Relaxed structures: GaInPSb

Films of GaInPSb with (11-20) faces were cut to different thicknesses. Each has the bulk's composition, and bare surfaces. Indices refer to the conventional cell of the ordered crystal (R3m). The in-plane lattice was held at the bulk's, and all atoms relaxed.

The (11-20) surface of GaInPSb (R3m), 4.2 Å film, relaxed in PBEsol (VASP):
8
Lattice="7.3331 0 0 -2.4505 6.9213 0 0 0 15.1195" pbc="T T F"
Sb -1.137 5.867 6.118
P 3.954 2.524 6.353
In 3.551 0.208 7.266
Ga 5.843 3.513 7.261
Ga 7.068 0.053 7.859
In 2.326 3.669 7.853
P 2.729 5.985 8.767
Sb 0.088 2.406 9.001

The (11-20) surface of GaInPSb (R3m), 6.4 Å film, relaxed in PBEsol (VASP):
12
Lattice="7.3331 0 0 -2.4505 6.9213 0 0 0 17.239" pbc="T T F"
Sb -1.376 6.055 6.177
P 3.759 2.639 6.337
In 3.591 0.177 6.906
Ga 5.815 3.532 6.887
Sb 0.12 2.415 8.62
In 2.785 3.393 8.62
P 2.702 5.978 8.62
Ga -2.337 6.666 8.62
In 3.591 0.177 10.333
Ga 5.815 3.532 10.352
P 3.759 2.639 10.902
Sb -1.376 6.055 11.062

The (11-20) surface of GaInPSb (R3m), 8.5 Å film, relaxed in PBEsol (VASP):
16
Lattice="7.3331 0 0 -2.4505 6.9213 0 0 0 19.3586" pbc="T T F"
Sb -1.363 6.041 6.098
P 3.756 2.636 6.36
In 3.509 0.206 7.049
Ga 5.775 3.577 6.985
Ga 4.893 6.752 8.429
In 2.699 3.45 8.537
Sb 0.049 2.466 8.715
P 2.655 6.017 8.673
Sb -1.176 5.926 10.644
P 3.88 2.557 10.685
In 1.474 6.911 10.822
Ga 6.118 3.292 10.93
In 2.284 3.667 12.309
Ga 7 0.116 12.373
P 2.53 6.096 12.999
Sb -0.138 2.581 13.261
